Tetragonal Ta3Mn5B2 from first principles

The starting structure is that of Ta3Ru5B2 (P4/mbm), with Ru replaced by Mn.

VASP relaxed the atoms and the lattice in PBE, with PBE PAW potentials (B, Mn_pv, Ta_pv), a 520 eV cutoff, Gaussian smearing of 0.1 eV and 3×3×9 k-points along the computed cell's own vectors. The spins are collinear and spin–orbit coupling is left out, so no moment has an orbital part. An atom's moment is the part within a sphere round it, so the atoms' moments needn't add up to the cell's. In a test, such moments on V to Ni lay typically 0.2 to 0.4 μB from measured ordered moments. In a test, a search of spin orders like the one below ended with antiparallel spins for three in four known antiferromagnets, and with parallel ones for seven in eight ferromagnets.

Computing times, on virtual CPUs of a shared server
Method | k-points | Work | Runs | Total CPU time
PBE (VASP) | 3×3×9 | 1 cell of 20 atoms, relaxed | 4 | 2.5 h
A total includes any relaxation, mostly from another method's geometry, and further runs for band edges, spin states, other properties or references, whose cells and meshes can differ.

The PBE formation energy is against the pure elements, each relaxed by the same method, and has no fitted corrections. In a test on known compounds, such values lay typically 0.05 eV per atom from measured enthalpies, and over 0.18 in one case of ten. It doesn't show whether the crystal is stable against other compounds.

Property | Method and value
Net spin moment of the 20-atom cell | PBE gives 7.07 μB
Formation energy | PBE gives −0.374 eV/atom
Volume | PBE gives 11.84 Å³ per atom

In PBE the state given has parallel spins, and no gap or one of under 0.1 eV. Its spins started with sizes of 4 μB on Mn. The crystal was first relaxed from a start with parallel spins, and two other patterns of signs were then tried at that geometry. The first state is the one given. The nearest other had antiparallel spins that cancel, and lay 30 meV per atom of Mn above it. An order that wasn't tried may lie lower. The relaxation kept the symmetry of the atoms and their starting spins. Any distortions of under 0.02 Å were then averaged out.

The crystal is tetragonal (P4/mbm). Its 20-atom cell in fractional coordinates:
a, b, c = 8.815, 8.815, 3.046 Å; α, β, γ = 90°, 90°, 90°
B 0.6214 0.8786 0
B 0.3786 0.1214 0
B 0.1214 0.6214 0
B 0.8786 0.3786 0
Mn 0.568 0.7211 0.5
Mn 0.432 0.2789 0.5
Mn 0.068 0.7789 0.5
Mn 0.932 0.2211 0.5
Mn 0.2789 0.568 0.5
Mn 0.7211 0.432 0.5
Mn 0.2211 0.068 0.5
Mn 0.7789 0.932 0.5
Mn 0.5 0 0.5
Mn 0 0.5 0.5
Ta 0.8255 0.6745 0
Ta 0.1745 0.3255 0
Ta 0.3255 0.8255 0
Ta 0.6745 0.1745 0
Ta 0.5 0.5 0
Ta 0 0 0

Spin moments in μB, in the same order of atoms:
PBE: −0.06 −0.06 −0.06 −0.06 0.92 0.92 0.92 0.92 0.92 0.92 0.92 0.92 0.70 0.70 −0.20 −0.20 −0.20 −0.20 −0.18 −0.18